Relaxed structures: MgSe

In MgSe, one Mg atom in 24 was replaced by Cr, Co or Pt. All runs used one cell of 48 atoms, in which the atoms and the lattice relaxed.

Cr substituting for Mg in MgSe (P63mc), 1 in 24, spin-polarized, relaxed in HSE06:
{"group": "R3", "cell": {"a": 14.677, "c": 20.337}, "sites": [["Cr", "3a", 0, 0, 0.8356], ["Mg", "3a", 0, 0, 0.165], ["Mg", "3a", 0, 0, 0.5005], ["Mg", "9b", 0.0004, 0.1676, 0.9986], ["Mg", "9b", 0.0007, 0.6668, 0.0003], ["Mg", "9b", 0.002, 0.5011, 0.1677], ["Mg", "9b", 0.1663, 0.0001, 0.333], ["Mg", "9b", 0.1665, 0.3339, 0.1671], ["Mg", "9b", 0.1666, 0.4996, 0.336], ["Mg", "9b", 0.1669, 0.8322, 0.8331], ["Se", "3a", 0, 0, 0.0377], ["Se", "3a", 0, 0, 0.3738], ["Se", "3a", 0, 0, 0.7122], ["Se", "9b", 0.0002, 0.6663, 0.8734], ["Se", "9b", 0.0002, 0.169, 0.8715], ["Se", "9b", 0.0005, 0.1661, 0.2062], ["Se", "9b", 0.0013, 0.5007, 0.0407], ["Se", "9b", 0.1659, 0.0007, 0.5421], ["Se", "9b", 0.1663, 0.3336, 0.0401], ["Se", "9b", 0.1667, 0.8324, 0.7062]]}

Cr substituting for Mg in MgSe (P63mc), 1 in 24, spin-polarized, relaxed in PBEsol:
{"group": "R3", "cell": {"a": 14.649, "c": 20.174}, "sites": [["Cr", "3a", 0, 0, 0.8375], ["Mg", "3a", 0, 0, 0.1647], ["Mg", "3a", 0, 0, 0.5011], ["Mg", "9b", 0.0007, 0.1673, 0.9973], ["Mg", "9b", 0.0011, 0.6668, 0.0005], ["Mg", "9b", 0.0021, 0.5012, 0.1687], ["Mg", "9b", 0.1662, 0.0001, 0.333], ["Mg", "9b", 0.1662, 0.3342, 0.1674], ["Mg", "9b", 0.1666, 0.8321, 0.8328], ["Mg", "9b", 0.167, 0.4997, 0.3379], ["Se", "3a", 0, 0, 0.0367], ["Se", "3a", 0, 0, 0.3737], ["Se", "3a", 0, 0, 0.7154], ["Se", "9b", 0.0002, 0.1661, 0.2057], ["Se", "9b", 0.0004, 0.1664, 0.8692], ["Se", "9b", 0.0005, 0.6661, 0.8731], ["Se", "9b", 0.0019, 0.5011, 0.041], ["Se", "9b", 0.1657, 0.0007, 0.5431], ["Se", "9b", 0.1658, 0.3334, 0.0396], ["Se", "9b", 0.1671, 0.832, 0.7053]]}

Cr substituting for Mg in MgSe (P63mc), 1 in 24, spin-polarized, relaxed in r2SCAN:
{"group": "R3", "cell": {"a": 14.654, "c": 20.323}, "sites": [["Cr", "3a", 0, 0, 0.8358], ["Mg", "3a", 0, 0, 0.165], ["Mg", "3a", 0, 0, 0.5006], ["Mg", "9b", 0.0005, 0.1674, 0.9983], ["Mg", "9b", 0.0008, 0.6669, 0.0002], ["Mg", "9b", 0.0018, 0.5011, 0.1677], ["Mg", "9b", 0.1662, 0.0001, 0.333], ["Mg", "9b", 0.1664, 0.3339, 0.1671], ["Mg", "9b", 0.1665, 0.4994, 0.3363], ["Mg", "9b", 0.1668, 0.8322, 0.8329], ["Se", "3a", 0, 0, 0.0377], ["Se", "3a", 0, 0, 0.3739], ["Se", "3a", 0, 0, 0.7128], ["Se", "9b", 0.0002, 0.1683, 0.8711], ["Se", "9b", 0.0002, 0.6662, 0.8735], ["Se", "9b", 0.0003, 0.1661, 0.2062], ["Se", "9b", 0.0014, 0.5009, 0.0408], ["Se", "9b", 0.1659, 0.0006, 0.5424], ["Se", "9b", 0.1662, 0.3335, 0.04], ["Se", "9b", 0.1668, 0.8323, 0.7061]]}

Co substituting for Mg in MgSe (P63mc), 1 in 24, spin-polarized, relaxed in HSE06:
{"group": "R3", "cell": {"a": 14.617, "c": 20.412}, "sites": [["Co", "3a", 0, 0, 0.8325], ["Mg", "3a", 0, 0, 0.1678], ["Mg", "3a", 0, 0, 0.5001], ["Mg", "9b", 0, 0.1661, 0.6677], ["Mg", "9b", 0.0001, 0.1653, 0.9991], ["Mg", "9b", 0.0002, 0.6668, 0.0001], ["Mg", "9b", 0.0021, 0.5013, 0.4996], ["Mg", "9b", 0.166, 0.3334, 0.1668], ["Mg", "9b", 0.1664, 0.4996, 0.0002], ["Mg", "9b", 0.1673, 0.832, 0.5004], ["Se", "3a", 0, 0, 0.0416], ["Se", "3a", 0, 0, 0.3737], ["Se", "3a", 0, 0, 0.7108], ["Se", "9b", 0, 0.5001, 0.0407], ["Se", "9b", 0.0002, 0.1605, 0.8722], ["Se", "9b", 0.0002, 0.6663, 0.8737], ["Se", "9b", 0.0007, 0.5, 0.7069], ["Se", "9b", 0.0011, 0.1675, 0.541], ["Se", "9b", 0.1663, 0.4984, 0.8738], ["Se", "9b", 0.1668, 0.334, 0.7065]]}

Co substituting for Mg in MgSe (P63mc), 1 in 24, spin-polarized, relaxed in PBEsol:
{"group": "R3", "cell": {"a": 14.567, "c": 20.3}, "sites": [["Co", "3a", 0, 0, 0.832], ["Mg", "3a", 0, 0, 0.1688], ["Mg", "3a", 0, 0, 0.5], ["Mg", "9b", 0.0003, 0.1644, 0.9984], ["Mg", "9b", 0.0003, 0.6668, 0.0003], ["Mg", "9b", 0.0036, 0.5022, 0.4993], ["Mg", "9b", 0.1656, 0.0001, 0.6683], ["Mg", "9b", 0.1656, 0.3334, 0.1669], ["Mg", "9b", 0.1661, 0.4992, 0.0004], ["Mg", "9b", 0.168, 0.8312, 0.501], ["Se", "3a", 0, 0, 0.0425], ["Se", "3a", 0, 0, 0.3733], ["Se", "3a", 0, 0, 0.7136], ["Se", "9b", 0.0004, 0.1558, 0.8708], ["Se", "9b", 0.0005, 0.6661, 0.8736], ["Se", "9b", 0.0013, 0.5, 0.7068], ["Se", "9b", 0.0017, 0.168, 0.5412], ["Se", "9b", 0.166, 0.4972, 0.8738], ["Se", "9b", 0.1666, 0.8332, 0.3743], ["Se", "9b", 0.1667, 0.3345, 0.7058]]}

Co substituting for Mg in MgSe (P63mc), 1 in 24, spin-polarized, relaxed in r2SCAN:
{"group": "R3", "cell": {"a": 14.588, "c": 20.404}, "sites": [["Co", "3a", 0, 0, 0.8323], ["Mg", "3a", 0, 0, 0.1679], ["Mg", "3a", 0, 0, 0.5], ["Mg", "9b", 0, 0.166, 0.6679], ["Mg", "9b", 0.0002, 0.165, 0.9988], ["Mg", "9b", 0.0003, 0.6668, 0.0001], ["Mg", "9b", 0.0025, 0.5017, 0.4994], ["Mg", "9b", 0.1659, 0.3334, 0.1667], ["Mg", "9b", 0.1663, 0.4995, 0.0001], ["Mg", "9b", 0.1675, 0.8317, 0.5005], ["Se", "3a", 0, 0, 0.0419], ["Se", "3a", 0, 0, 0.3737], ["Se", "3a", 0, 0, 0.7119], ["Se", "9b", 0, 0.5001, 0.0408], ["Se", "9b", 0.0002, 0.159, 0.8718], ["Se", "9b", 0.0003, 0.6662, 0.8738], ["Se", "9b", 0.0009, 0.5, 0.707], ["Se", "9b", 0.0013, 0.1677, 0.5412], ["Se", "9b", 0.1662, 0.498, 0.8739], ["Se", "9b", 0.1668, 0.3342, 0.7064]]}

Pt substituting for Mg in MgSe (P63mc), 1 in 24, spin-polarized, relaxed in HSE06:
{"group": "R3", "cell": {"a": 14.572, "c": 20.575}, "sites": [["Mg", "3a", 0, 0, 0.1713], ["Mg", "3a", 0, 0, 0.5004], ["Mg", "9b", 0.0002, 0.6658, 0.3333], ["Mg", "9b", 0.0006, 0.1691, 0.6635], ["Mg", "9b", 0.0011, 0.5, 0.8331], ["Mg", "9b", 0.0053, 0.5029, 0.5006], ["Mg", "9b", 0.1639, 0.0004, 0.0021], ["Mg", "9b", 0.166, 0.499, 0.0011], ["Mg", "9b", 0.1691, 0.8293, 0.4993], ["Pt", "3a", 0, 0, 0.8213], ["Se", "3a", 0, 0, 0.0463], ["Se", "3a", 0, 0, 0.3743], ["Se", "3a", 0, 0, 0.698], ["Se", "9b", 0.0003, 0.4993, 0.3749], ["Se", "9b", 0.0005, 0.6671, 0.2077], ["Se", "9b", 0.0012, 0.5011, 0.7076], ["Se", "9b", 0.0028, 0.1708, 0.5383], ["Se", "9b", 0.1558, 0.0001, 0.8761], ["Se", "9b", 0.1656, 0.4963, 0.8755], ["Se", "9b", 0.1674, 0.8325, 0.3739]]}

Pt substituting for Mg in MgSe (P63mc), 1 in 24, spin-polarized, relaxed in PBEsol:
{"group": "R3", "cell": {"a": 14.526, "c": 20.495}, "sites": [["Mg", "3a", 0, 0, 0.5059], ["Mg", "3a", 0, 0, 0.8339], ["Mg", "9b", 0.0001, 0.6655, 0.6667], ["Mg", "9b", 0.0008, 0.1699, 0.9965], ["Mg", "9b", 0.0014, 0.4999, 0.1665], ["Mg", "9b", 0.0067, 0.5036, 0.8342], ["Mg", "9b", 0.1633, 0.0004, 0.3355], ["Mg", "9b", 0.1657, 0.4988, 0.3348], ["Mg", "9b", 0.17, 0.8283, 0.8327], ["Pt", "3a", 0, 0, 0.1515], ["Se", "3a", 0, 0, 0.0309], ["Se", "3a", 0, 0, 0.3808], ["Se", "3a", 0, 0, 0.7076], ["Se", "9b", 0, 0.1526, 0.2092], ["Se", "9b", 0.0001, 0.499, 0.7083], ["Se", "9b", 0.0007, 0.6671, 0.5411], ["Se", "9b", 0.0015, 0.5013, 0.0409], ["Se", "9b", 0.0036, 0.1717, 0.8712], ["Se", "9b", 0.1653, 0.4953, 0.2091], ["Se", "9b", 0.1673, 0.8322, 0.7072]]}

Pt substituting for Mg in MgSe (P63mc), 1 in 24, spin-polarized, relaxed in r2SCAN:
{"group": "R3", "cell": {"a": 14.549, "c": 20.575}, "sites": [["Mg", "3a", 0, 0, 0.1712], ["Mg", "3a", 0, 0, 0.5003], ["Mg", "9b", 0.0001, 0.6658, 0.3333], ["Mg", "9b", 0.0007, 0.1696, 0.6635], ["Mg", "9b", 0.0011, 0.4999, 0.8331], ["Mg", "9b", 0.0054, 0.503, 0.5007], ["Mg", "9b", 0.1639, 0.0004, 0.002], ["Mg", "9b", 0.166, 0.499, 0.0011], ["Mg", "9b", 0.1692, 0.8292, 0.4993], ["Pt", "3a", 0, 0, 0.8197], ["Se", "3a", 0, 0, 0.0464], ["Se", "3a", 0, 0, 0.3744], ["Se", "3a", 0, 0, 0.6975], ["Se", "9b", 0.0002, 0.4993, 0.375], ["Se", "9b", 0.0006, 0.6671, 0.2079], ["Se", "9b", 0.0012, 0.5011, 0.7078], ["Se", "9b", 0.0029, 0.1709, 0.5384], ["Se", "9b", 0.1557, 0.0001, 0.8762], ["Se", "9b", 0.1656, 0.4962, 0.8756], ["Se", "9b", 0.1673, 0.8325, 0.374]]}
